Relaxed structures: Pb3SSeTe

The amount of In in Pb3SSeTe was varied, by putting it in place of one Pb atom (site 3 of 3) in cells of 30 and 12 atoms. In each cell the atoms and the lattice relaxed.

In substituting for Pb (site 3 of 3) in Pb3SSeTe (Imm2), 6.67% In, relaxed in r2SCAN:
30
Lattice="6.5448 -3.1577 6.5874 6.5448 -3.1577 -6.5874 8.7287 6.3197 0" pbc="T T T"
Pb 15.25 3.167 -6.501
S 8.77 -3.249 -4.413
S 13.092 3.162 -4.432
Pb 13.106 -0.09 -4.287
In 8.727 0.002 -4.217
Pb 6.509 -3.141 -2.432
Pb 10.961 -3.144 -2.367
Pb 10.946 3.144 -2.432
Se 6.626 0.02 -2.183
Se 10.828 -0.017 -2.183
Se 15.269 0.011 -2.115
Te 8.718 -3.158 -0.051
Te 8.737 3.161 -0.051
Te 13.173 -3.154 0.03
Te 17.371 -3.158 0.03
Pb 4.419 0.011 0.039
Pb 13.036 -0.007 0.039
Te 13.092 3.162 -0.023
Pb 8.727 0.002 0.105
Pb 17.478 -0.001 0.086
S 10.922 -0.14 2.156
S 6.533 0.144 2.156
S 15.23 0.095 2.175
Pb 10.893 -3.064 2.301
Pb 15.28 2.937 2.334
Pb 10.903 3.386 2.334
Pb 8.727 0.002 4.152
Pb 13.038 -0.01 4.22
Se 8.73 -3.165 4.473
Se 13.092 3.162 4.469

In substituting for Pb (site 3 of 3) in Pb3SSeTe (Imm2), 6.67% In, relaxed in PBEsol:
30
Lattice="6.4808 -3.1359 6.4988 6.4808 -3.1359 -6.4988 8.6039 6.1945 0" pbc="T T T"
Pb 6.486 -3.13 -6.388
S 8.664 -3.191 -4.366
S 12.928 3.066 -4.381
Pb 12.939 -0.111 -4.221
In 8.626 -0.031 -4.166
Pb 6.463 -3.112 -2.403
Pb 10.789 3.05 -2.403
Pb 10.853 -3.165 -2.337
Se 15.095 -0.057 -2.083
Se 6.521 -0.019 -2.119
Se 10.731 -0.043 -2.119
Te 8.627 -3.141 -0.057
Te 8.625 3.079 -0.057
Te 13.014 -3.156 -0.005
Te 17.2 -3.178 -0.005
Pb 4.384 -0.017 0.029
Pb 12.868 -0.045 0.029
Te 12.928 3.066 -0.018
Pb 17.247 -0.067 0.111
Pb 8.626 -0.031 0.121
S 10.805 -0.15 2.116
S 15.069 -0.007 2.132
S 6.447 0.088 2.116
Pb 10.794 -3.086 2.278
Pb 15.094 2.845 2.308
Pb 10.762 3.288 2.308
Pb 8.626 -0.031 4.088
Pb 12.88 -0.033 4.162
Se 8.638 -3.141 4.416
Se 12.928 3.066 4.414

In substituting for Pb (site 3 of 3) in Pb3SSeTe (Imm2), 16.7% In, relaxed in r2SCAN:
12
Lattice="2.1891 -3.1461 6.5166 -2.1891 3.1461 6.5166 -4.342 -6.2672 0" pbc="T T T"
Pb 0 0 0.098
In -2.171 -3.134 2.323
Pb 0 0 4.157
Se -4.24 -3.129 4.324
Se -0.102 -3.138 4.324
Te -2.087 -6.278 6.555
Pb -2.171 -3.134 6.603
Te -2.255 0.011 6.555
S -4.408 -3.161 8.652
S 0.066 -3.106 8.652
Pb 0 0 8.814
Pb -2.171 -3.134 10.626

In substituting for Pb (site 3 of 3) in Pb3SSeTe (Imm2), 16.7% In, relaxed in PBEsol:
12
Lattice="2.1695 -3.1073 6.4219 -2.1695 3.1073 6.4219 -4.2879 -6.1794 0" pbc="T T T"
Pb 0 0 0.071
In -2.144 -3.09 2.287
Pb 0 0 4.097
Se -4.2 -3.083 4.278
Se -0.087 -3.097 4.278
Te -2.057 -6.192 6.455
Pb -2.144 -3.09 6.527
Te -2.23 0.012 6.455
S -4.355 -3.106 8.52
S 0.067 -3.074 8.52
Pb 0 0 8.692
Pb -2.144 -3.09 10.462
